Relaxed structures: Pt3Se8

In Pt3Se8, a fraction x of the Se atoms was replaced by S. Every composition used one cell of 11 atoms with 8 of these sites, and the atoms and the lattice relaxed.

Pt3Se8 (R-3), relaxed in PBEsol:
{"group": "R-3", "cell": {"a": 8.656, "c": 9.85}, "sites": [["Pt", "9d", 0, 0.5, 0.5], ["Se", "6c", 0, 0, 0.13], ["Se", "18f", 0.0063, 0.242, 0.3968]]}

Pt3Se6S2 (P1), relaxed in PBEsol:
11
Lattice="4.286 2.4933 3.4009 -4.2236 2.4472 3.3548 -0.0087 -4.9013 3.3487" pbc="T T T"
S 0.006 0.004 1.407
Pt -2.08 1.177 1.698
Pt 2.082 1.205 1.694
Se -1.131 -1.763 3.799
Se 2.087 -0.051 3.861
Se -0.934 1.83 3.855
Pt -4.212 0.045 4.977
Se 0.993 -1.814 6.278
Se -2.059 0.083 6.253
S 1.241 1.883 6.356
Se 0.025 0.023 8.647

Pt3Se6S2 (P1), relaxed in HSE06:
11
Lattice="4.3224 2.5098 3.4692 -4.2624 2.4613 3.4275 -0.0122 -4.932 3.4189" pbc="T T T"
S 0.008 0.002 1.558
Pt -2.1 1.188 1.73
Pt 2.103 1.221 1.729
Se -1.201 -1.799 3.802
Se 2.167 -0.075 3.859
Se -0.961 1.905 3.857
Pt -4.255 0.04 5.09
Se 1.008 -1.894 6.484
Se -2.148 0.106 6.457
S 1.312 1.918 6.555
Se 0.021 0.024 8.726

Pt3Se4S4 (R3), unstable to distortion according to a learned potential, relaxed in PBEsol:
{"group": "R3", "cell": {"a": 8.586, "c": 9.813}, "sites": [["Pt", "9b", 0.1669, 0.8239, 0.8323], ["S", "3a", 0, 0, 0.1047], ["S", "9b", 0.0869, 0.6909, 0.2947], ["Se", "3a", 0, 0, 0.8735], ["Se", "9b", 0.023, 0.2556, 0.3803]]}

Pt3Se4S4 (R3), unstable to distortion according to a learned potential, relaxed in HSE06:
{"group": "R3", "cell": {"a": 8.721, "c": 9.863}, "sites": [["Pt", "9b", 0.1654, 0.8251, 0.8319], ["S", "3a", 0, 0, 0.1006], ["S", "9b", 0.0836, 0.6943, 0.2993], ["Se", "3a", 0, 0, 0.8832], ["Se", "9b", 0.0252, 0.2627, 0.3742]]}

Pt3Se2S6 (P1), relaxed in PBEsol:
11
Lattice="4.161 2.4165 3.3644 -4.1106 2.3667 3.3381 -0.018 -4.7427 3.322" pbc="T T T"
S 0.006 0.007 1.345
Pt -2.033 1.187 1.735
Pt 2.072 1.155 1.725
S -1.218 -1.711 3.703
S 2.092 -0.102 3.76
S -0.902 1.855 3.762
Pt 4.124 0.06 5.027
Se 0.905 -1.75 6.276
Se -1.989 0.119 6.254
S 1.241 1.756 6.353
S 0.01 0.024 8.534

Pt3Se2S6 (P1), relaxed in HSE06:
11
Lattice="4.1896 2.4264 3.3891 -4.1565 2.3756 3.3846 -0.0276 -4.7753 3.3672" pbc="T T T"
S 0.004 0.004 1.504
Pt -2.069 1.194 1.742
Pt 2.095 1.177 1.723
S -1.274 -1.753 3.708
S 2.152 -0.117 3.744
S -0.931 1.906 3.755
Pt 4.154 0.04 5.061
Se 0.898 -1.817 6.385
Se -2.074 0.128 6.368
S 1.273 1.774 6.445
S -0.012 0.011 8.588
